Relaxed structures from a DFT study of Er on B's site in BN (P63/mmc)

They can include metastable forms and reference structures, such as a clean host or a free molecule. Learned potentials proposed many of the starting structures, and made any amorphous part.

A periodic cell (B47ErN48), relaxed in DD-RSH-CAM:
96
Lattice="3.7508 -6.4965 6.5286 -7.5016 0 6.5286 -5.001 -8.662 0" pbc="T T T"
N -3.596 -8.032 1.368
B -3.758 -5.001 1.442
B -1.299 -0.742 1.441
N -2.504 -5.78 1.521
N -3.75 -3.57 1.505
B -2.507 -2.884 1.533
N -2.535 -1.466 1.499
N 0.001 -1.441 1.517
B -1.259 -5.055 1.593
N -1.252 -3.61 1.586
B -0.003 -2.881 1.589
Er -4.983 -7.233 2.682
B -3.749 -12.272 4.893
N -5.003 -11.547 4.923
N -2.501 -11.547 4.881
B -7.51 -10.107 4.944
B -2.494 -10.111 4.927
N -8.751 -9.383 4.91
N -1.25 -9.383 4.898
B -8.76 -7.942 4.928
B -1.243 -7.944 4.927
N -0.002 -7.219 4.881
B 0.003 -5.775 4.893
N -1.253 -5.052 4.924
N 1.248 -5.051 4.871
B -6.253 -3.601 4.933
B -3.753 -3.602 4.947
B -1.252 -3.608 4.922
N -5.001 -2.888 4.913
N -2.503 -2.886 4.923
B -5.005 -1.441 4.888
B -5.002 -10.114 4.998
N -6.252 -9.381 5.022
N -3.752 -9.38 5.012
N -7.499 -7.218 5.012
N -2.503 -7.219 5.017
B -7.509 -5.77 4.992
B -2.494 -5.77 5.002
N -6.249 -5.054 5.02
N -3.753 -5.054 5.027
B -6.274 -7.951 5.148
B -3.731 -7.952 5.15
N -5.002 -7.218 5.186
B -5.003 -5.75 5.154
N -2.648 -14.511 7.931
N -1.261 -12.107 7.926
B -3.807 -13.737 7.984
B -2.511 -11.491 7.988
B -11.196 -9.421 7.967
B -9.944 -7.251 7.97
N -0.06 -5.778 8.048
N -3.758 -12.268 8.065
B -5 -11.552 8.143
N -9.961 -10.153 8.057
N -2.529 -10.054 8.062
B -8.727 -9.401 8.097
B -1.262 -9.363 8.07
N -8.692 -7.955 8.065
N -1.272 -7.928 8.12
B -0.024 -7.219 8.062
B -1.28 -5.053 8.137
B -4.988 -2.911 8.143
N -6.255 -12.273 8.165
B -7.497 -11.557 8.182
N -7.485 -10.117 8.172
N -5.003 -10.105 8.176
B -6.245 -9.388 8.192
B -3.766 -9.361 8.152
N -6.238 -7.942 8.197
N -3.764 -7.924 8.192
B -7.478 -7.22 8.154
B -5.004 -7.209 8.216
B -2.513 -7.21 8.173
N -7.503 -5.775 8.168
N -5.012 -5.77 8.208
N -2.523 -5.774 8.184
B -3.761 -5.055 8.208
B -6.261 -5.048 8.193
N -6.253 -3.612 8.162
N -3.744 -3.623 8.188
B -7.506 -14.435 11.405
N -8.751 -13.715 11.375
N -6.248 -13.715 11.407
B -8.75 -12.276 11.406
B -6.253 -12.273 11.411
N -7.499 -11.549 11.392
N -4.998 -11.55 11.435
B -7.498 -10.109 11.4
B -5 -10.105 11.41
N -6.25 -9.385 11.388
N -3.748 -9.385 11.409
B -6.248 -7.94 11.393
B -3.751 -7.938 11.393
N -5 -7.219 11.384
N -2.499 -7.219 11.39
B -4.997 -5.773 11.402

A periodic cell (B47ErN48, charge -1, net moment 1 μB), relaxed in DD-RSH-CAM:
96
Lattice="3.7508 -6.4965 6.5286 -7.5016 0 6.5286 -5.001 -8.662 0" pbc="T T T"
N -3.589 -8.026 1.371
B -3.77 -5.012 1.43
B -1.304 -0.736 1.423
N -2.502 -5.779 1.517
N -3.752 -3.576 1.52
B -2.511 -2.888 1.546
N -2.537 -1.468 1.504
N 0.001 -1.436 1.511
B -1.26 -5.054 1.595
N -1.252 -3.607 1.59
B -0.003 -2.877 1.589
Er -5.005 -7.251 2.703
B -3.747 -12.274 4.896
N -4.998 -11.55 4.929
N -2.5 -11.55 4.881
B -2.496 -10.114 4.929
N -8.749 -9.383 4.92
N -1.253 -9.383 4.899
B -8.751 -7.939 4.927
B -1.253 -7.94 4.923
N -0.005 -7.218 4.885
B -5 -5.767 4.866
B 0.002 -5.773 4.9
N 1.251 -5.052 4.874
N -1.244 -5.049 4.941
B -1.248 -3.607 4.938
N -5.001 -2.886 4.923
N -2.494 -2.882 4.949
B -5.003 -1.448 4.899
B -7.505 -10.109 4.96
B -5 -10.117 5.003
N -6.249 -9.389 5.032
N -3.75 -9.391 5.018
N -7.495 -7.217 4.997
N -2.507 -7.217 5.002
B -7.502 -5.756 4.993
B -2.5 -5.756 5.004
N -6.274 -5.035 5.018
N -3.728 -5.035 5.029
B -6.259 -3.609 4.952
B -3.745 -3.611 4.97
B -6.257 -7.951 5.142
B -3.744 -7.954 5.138
N -5 -7.238 5.173
N -1.261 -12.123 7.848
N -2.659 -14.51 7.879
B -3.812 -13.741 7.959
N -3.758 -12.271 8.046
B -2.498 -11.499 7.964
B -11.193 -9.41 7.969
B -9.942 -7.249 7.977
B -4.996 -11.554 8.141
N -9.959 -10.15 8.067
N -2.527 -10.059 8.069
B -8.726 -9.397 8.107
B -1.261 -9.368 8.085
N -8.687 -7.952 8.08
N -1.272 -7.93 8.132
B -0.025 -7.22 8.069
N -0.067 -5.779 8.051
B -1.284 -5.053 8.141
B -4.987 -2.908 8.147
N -6.255 -12.272 8.167
B -7.497 -11.556 8.185
N -7.483 -10.115 8.18
N -5.001 -10.105 8.18
B -6.242 -9.386 8.197
B -3.762 -9.364 8.16
N -6.234 -7.94 8.207
N -3.762 -7.925 8.203
B -7.473 -7.217 8.162
B -5.001 -7.205 8.215
B -2.513 -7.211 8.181
N -7.502 -5.772 8.174
N -5.012 -5.768 8.219
N -2.525 -5.774 8.191
B -3.763 -5.056 8.203
B -6.259 -5.046 8.187
N -6.252 -3.607 8.167
N -3.743 -3.621 8.193
B -7.503 -14.436 11.413
N -8.75 -13.716 11.38
N -6.247 -13.715 11.409
B -8.75 -12.278 11.417
B -6.253 -12.271 11.419
N -7.501 -11.549 11.393
B -7.503 -10.108 11.404
B -5.004 -10.102 11.425
N -6.256 -9.382 11.395
N -3.758 -9.378 11.432
B -6.253 -7.939 11.399
B -3.753 -7.938 11.408
N -5.004 -7.218 11.391
N -2.5 -7.219 11.401
B -4.996 -5.773 11.41
N -5.007 -11.545 11.45

A periodic cell (B47ErN48, charge -2, net moment 2 μB), relaxed in DD-RSH-CAM:
96
Lattice="3.7508 -6.4965 6.5286 -7.5016 0 6.5286 -5.001 -8.662 0" pbc="T T T"
N -3.601 -8.021 1.27
B -3.77 -5.011 1.416
B -1.305 -0.737 1.412
N -2.502 -5.779 1.502
N -3.749 -3.575 1.545
N -2.536 -1.47 1.535
N 0.001 -1.437 1.498
B -1.261 -5.058 1.598
N -1.25 -3.609 1.602
B -2.51 -2.888 1.571
B -0.001 -2.874 1.594
Er -5.019 -7.233 2.703
B -3.745 -12.276 4.909
N -4.996 -11.557 4.945
N -2.498 -11.558 4.894
B -2.508 -10.114 4.943
N -8.752 -9.384 4.92
N -1.253 -9.382 4.908
B -8.755 -7.937 4.921
B -3.749 -7.941 4.879
N 0.008 -7.214 4.918
B -5.001 -5.773 4.879
B 0.008 -5.771 4.925
N 1.256 -5.054 4.885
N -5.001 -2.889 4.93
B -5.001 -1.45 4.901
B -7.497 -10.108 4.955
B -4.989 -10.117 5
N -6.25 -9.393 5.008
N -3.748 -9.415 5.011
B -1.253 -7.928 4.958
N -7.513 -7.211 4.987
N -2.476 -7.203 5.031
B -7.51 -5.759 4.985
B -2.487 -5.768 5.036
N -6.279 -5.034 5.017
N -3.726 -5.04 5.043
N -1.233 -5.046 4.971
B -6.261 -3.612 4.955
B -3.742 -3.619 4.981
B -1.244 -3.609 4.958
N -2.494 -2.885 4.961
B -6.252 -7.939 5.11
N -5.023 -7.23 5.151
N -2.66 -14.518 7.83
N -1.256 -12.116 7.801
B -3.805 -13.746 7.944
B -2.49 -11.499 7.949
B -11.195 -9.397 7.946
B -9.956 -7.256 7.949
N -3.755 -12.272 8.033
B -4.992 -11.555 8.137
N -9.962 -10.146 8.082
N -2.524 -10.059 8.082
B -8.729 -9.395 8.121
B -1.26 -9.369 8.104
N -8.694 -7.952 8.09
B -0.024 -7.222 8.093
N -0.064 -5.78 8.069
N -6.253 -12.273 8.172
B -7.495 -11.555 8.192
N -7.484 -10.115 8.19
N -5 -10.105 8.179
B -6.241 -9.387 8.2
B -3.76 -9.362 8.152
N -6.237 -7.942 8.215
N -3.762 -7.925 8.206
N -1.271 -7.932 8.156
B -7.478 -7.22 8.169
B -5.001 -7.208 8.205
B -2.514 -7.212 8.181
N -7.501 -5.774 8.176
N -5.011 -5.769 8.216
N -2.524 -5.774 8.2
B -3.763 -5.055 8.205
B -1.282 -5.055 8.15
B -6.259 -5.047 8.188
N -6.251 -3.607 8.173
N -3.743 -3.619 8.201
B -4.987 -2.903 8.16
B -7.504 -14.438 11.425
N -8.749 -13.719 11.386
N -6.253 -13.713 11.402
B -8.753 -12.28 11.43
B -6.259 -12.27 11.415
N -7.505 -11.547 11.394
N -5.013 -11.542 11.445
B -7.512 -10.103 11.41
B -5.008 -10.101 11.427
N -6.257 -9.38 11.405
N -3.76 -9.378 11.433
B -6.251 -7.936 11.415
B -3.752 -7.938 11.41
N -5 -7.218 11.399
N -2.5 -7.222 11.4
B -4.994 -5.773 11.424

A periodic cell (B47ErN48, charge +1, net moment 1 μB), relaxed in DD-RSH-CAM:
96
Lattice="3.7508 -6.4965 6.5286 -7.5016 0 6.5286 -5.001 -8.662 0" pbc="T T T"
N 0.008 -1.461 1.445
B -1.259 -0.795 1.359
N -3.645 -8.031 1.456
B -3.771 -5.014 1.464
N -3.752 -3.576 1.501
B -2.505 -2.893 1.525
N -2.518 -1.454 1.477
N -2.523 -5.786 1.551
B -1.267 -5.064 1.599
N -1.258 -3.617 1.571
B -0.003 -2.905 1.551
Er -4.942 -7.189 2.837
B -3.75 -12.271 4.885
N -5.004 -11.546 4.921
N -2.503 -11.547 4.877
B -7.511 -10.107 4.946
B -2.493 -10.111 4.933
N -8.75 -9.383 4.905
N -1.251 -9.384 4.9
B -8.76 -7.943 4.931
B -1.244 -7.947 4.93
N -0.003 -7.22 4.876
B -0.001 -5.776 4.885
N -1.254 -5.053 4.929
N 1.247 -5.052 4.867
B -6.252 -3.601 4.941
B -1.253 -3.608 4.922
N -5.001 -2.888 4.916
N -2.503 -2.886 4.921
B -5.005 -1.442 4.883
B -5.001 -10.114 5.016
N -6.251 -9.377 5.032
N -3.753 -9.38 5.04
N -7.494 -7.219 5.024
N -2.505 -7.22 5.041
B -7.51 -5.769 5.015
B -2.493 -5.77 5.024
N -6.248 -5.055 5.05
B -3.754 -3.6 4.956
N -3.754 -5.055 5.053
B -6.275 -7.953 5.206
B -3.726 -7.956 5.215
B -5.003 -5.745 5.222
N -5 -7.217 5.27
N -2.674 -14.523 7.937
B -3.834 -13.672 7.908
N -3.767 -12.244 7.996
N -1.285 -12.136 7.989
B -2.513 -11.474 7.981
N -9.968 -10.153 8.048
B -11.196 -9.426 7.969
B -9.971 -7.253 8.004
B -0.017 -7.212 8.047
N -0.039 -5.764 8.036
B -5.017 -11.53 8.11
N -2.528 -10.045 8.056
B -8.737 -9.397 8.095
B -3.769 -9.35 8.147
B -1.258 -9.359 8.067
N -8.715 -7.953 8.064
N -1.26 -7.92 8.115
B -1.278 -5.038 8.138
N -6.256 -3.618 8.149
B -4.992 -2.914 8.132
N -6.258 -12.263 8.153
B -7.505 -11.548 8.177
N -7.493 -10.11 8.166
N -5.008 -10.092 8.164
B -6.254 -9.379 8.19
N -6.247 -7.937 8.198
N -3.761 -7.916 8.195
B -7.492 -7.22 8.156
B -5.008 -7.205 8.222
B -2.508 -7.203 8.177
N -7.512 -5.777 8.171
N -5.013 -5.768 8.215
N -2.513 -5.766 8.191
B -6.265 -5.053 8.194
B -3.76 -5.052 8.213
N -3.746 -3.621 8.186
B -7.505 -14.436 11.389
N -8.753 -13.716 11.363
N -6.248 -13.717 11.404
B -8.751 -12.275 11.391
B -6.253 -12.273 11.409
N -7.5 -11.551 11.387
N -4.997 -11.552 11.439
B -7.499 -10.11 11.394
B -5.001 -10.106 11.406
N -6.25 -9.386 11.381
N -3.748 -9.387 11.403
B -6.251 -7.943 11.379
B -3.75 -7.941 11.38
N -5.001 -7.22 11.376
N -2.5 -7.22 11.38
B -4.998 -5.774 11.372

A periodic cell (B47ErN48, charge +2, net moment 2 μB), relaxed in DD-RSH-CAM:
96
Lattice="3.7508 -6.4965 6.5286 -7.5016 0 6.5286 -5.001 -8.662 0" pbc="T T T"
N -2.491 -5.771 1.433
B -3.725 -5.018 1.383
N 0.001 -1.456 1.415
B -1.268 -0.768 1.364
N -3.629 -8.012 1.524
B -1.237 -5.049 1.533
N -3.748 -3.593 1.465
N -1.248 -3.611 1.525
B -2.496 -2.892 1.487
B 0.004 -2.904 1.52
Er -5.047 -7.197 2.991
B -3.751 -12.271 4.883
N -5.003 -11.545 4.928
N -2.501 -11.545 4.875
B -2.492 -10.109 4.929
N -8.749 -9.383 4.91
N -1.251 -9.383 4.891
B -8.758 -7.946 4.93
B -1.243 -7.945 4.928
N -0.004 -7.219 4.867
B 0 -5.775 4.883
N -1.255 -5.053 4.931
N 1.248 -5.051 4.861
B -6.25 -3.6 4.93
B -1.253 -3.608 4.928
N -5 -2.889 4.911
N -2.503 -2.885 4.926
B -5.003 -1.442 4.877
B -7.511 -10.109 4.958
B -5.001 -10.117 5.037
N -3.753 -9.375 5.048
N -7.491 -7.22 5.043
B -7.51 -5.768 5.019
B -2.491 -5.768 5.04
N -6.244 -5.06 5.047
B -3.753 -3.599 4.96
N -6.25 -9.377 5.066
N -2.508 -7.22 5.051
N -3.755 -5.057 5.07
B -6.28 -7.957 5.275
B -3.722 -7.957 5.264
B -5 -5.74 5.277
N -5.001 -7.218 5.354
B -3.816 -13.702 7.92
B -2.541 -11.503 7.937
B -11.229 -9.449 7.938
N -2.615 -14.493 7.983
N -3.769 -12.261 7.98
N -1.26 -12.154 7.992
N -2.518 -10.08 8.049
B -1.256 -9.371 8.049
N 1.236 -7.953 7.982
B -9.936 -7.207 7.951
B -0.015 -7.22 8.034
N -0.033 -5.774 8.025
N -6.26 -12.269 8.147
B -5.022 -11.54 8.102
N -9.986 -10.131 8.056
B -8.739 -9.393 8.104
N -8.724 -7.943 8.07
N -1.257 -7.937 8.104
B -1.275 -5.047 8.126
N -6.252 -3.614 8.136
B -4.995 -2.91 8.137
B -7.507 -11.551 8.177
N -7.501 -10.108 8.171
N -5.008 -10.102 8.165
B -6.255 -9.383 8.198
B -3.767 -9.369 8.153
N -6.247 -7.939 8.209
N -3.756 -7.934 8.201
B -7.483 -7.213 8.162
B -5.002 -7.213 8.232
B -2.506 -7.214 8.175
N -7.5 -5.774 8.15
N -5.006 -5.773 8.22
N -2.51 -5.775 8.187
B -6.252 -5.053 8.189
B -3.755 -5.054 8.216
N -3.751 -3.616 8.19
N -8.75 -13.714 11.346
B -7.504 -14.436 11.363
N -6.246 -13.717 11.4
B -8.75 -12.274 11.368
B -6.25 -12.273 11.394
N -7.498 -11.551 11.377
N -4.994 -11.552 11.428
B -7.497 -10.108 11.379
B -4.999 -10.105 11.389
N -6.249 -9.386 11.367
N -3.746 -9.388 11.388
B -6.25 -7.942 11.368
B -3.75 -7.941 11.366
N -5 -7.219 11.364
N -2.498 -7.219 11.376
B -4.999 -5.774 11.36

A periodic cell (B47ErN48, charge -1, atomic moments summing to 0.7 μB), relaxed in r2SCAN+rVV10:
96
Lattice="3.7508 -6.4965 6.5286 -7.5016 0 6.5286 -5.001 -8.662 0" pbc="T T T"
N -3.616 -8.026 1.346
B -3.766 -5.01 1.414
B -1.286 -0.718 1.418
N -2.509 -5.78 1.513
N -3.748 -3.571 1.507
N -2.524 -1.456 1.515
N 0.001 -1.441 1.51
B -1.262 -5.056 1.604
N -1.254 -3.609 1.605
B -2.505 -2.878 1.552
B -0.004 -2.878 1.603
Er -4.984 -7.199 2.693
B -3.75 -12.273 4.883
N -5 -11.556 4.933
N -2.504 -11.546 4.857
B -2.504 -10.106 4.904
N -8.753 -9.385 4.906
N -1.252 -9.382 4.885
B -8.756 -7.933 4.935
B -6.254 -7.946 4.863
B -1.242 -7.942 4.926
N 0.002 -7.218 4.875
B 0.005 -5.775 4.887
N -1.247 -5.055 4.927
N 1.25 -5.053 4.856
B -6.251 -3.612 4.929
B -1.25 -3.611 4.934
N -5.001 -2.891 4.916
N -2.502 -2.896 4.947
B -4.998 -1.44 4.883
B -7.498 -10.11 4.965
B -5.016 -10.115 4.999
N -6.256 -9.412 5.031
N -3.755 -9.38 4.989
N -7.524 -7.208 5.005
N -2.492 -7.217 5.035
B -7.517 -5.783 4.994
B -2.49 -5.771 5.016
N -6.249 -5.058 5.013
B -3.75 -3.606 4.963
B -3.737 -7.941 5.144
N -3.744 -5.053 5.05
N -4.986 -7.211 5.185
B -4.995 -5.766 5.158
N -2.611 -14.489 7.82
B -3.782 -13.739 7.946
N -1.265 -12.12 7.851
N -3.753 -12.267 8.042
B -2.507 -11.493 7.951
B -11.204 -9.415 7.96
B -9.959 -7.253 7.96
B -4.994 -11.552 8.15
N -9.965 -10.153 8.065
N -2.527 -10.053 8.061
B -8.732 -9.399 8.105
B -1.258 -9.364 8.078
N -8.7 -7.955 8.071
N -1.265 -7.928 8.145
B -0.013 -7.215 8.08
N -0.047 -5.775 8.052
N -6.251 -12.272 8.182
B -7.496 -11.556 8.201
N -7.488 -10.117 8.191
N -5.001 -10.105 8.195
B -6.246 -9.386 8.202
B -3.765 -9.36 8.17
N -6.24 -7.942 8.226
N -3.761 -7.923 8.226
B -7.481 -7.221 8.16
B -5.006 -7.21 8.237
B -2.508 -7.212 8.201
N -7.505 -5.774 8.188
N -5.012 -5.77 8.239
N -2.517 -5.774 8.211
B -3.759 -5.057 8.232
B -1.27 -5.053 8.154
B -6.262 -5.049 8.217
N -6.255 -3.611 8.184
N -3.743 -3.624 8.209
B -4.99 -2.91 8.159
B -7.507 -14.433 11.402
N -8.754 -13.713 11.362
N -6.258 -13.712 11.412
B -8.754 -12.274 11.391
B -6.257 -12.271 11.411
N -7.504 -11.546 11.376
N -5.006 -11.545 11.447
B -7.502 -10.106 11.387
B -5.002 -10.106 11.411
N -6.251 -9.383 11.383
N -3.749 -9.386 11.406
B -6.247 -7.94 11.383
B -3.748 -7.94 11.385
N -4.999 -7.22 11.373
N -2.5 -7.22 11.381
B -4.997 -5.773 11.399
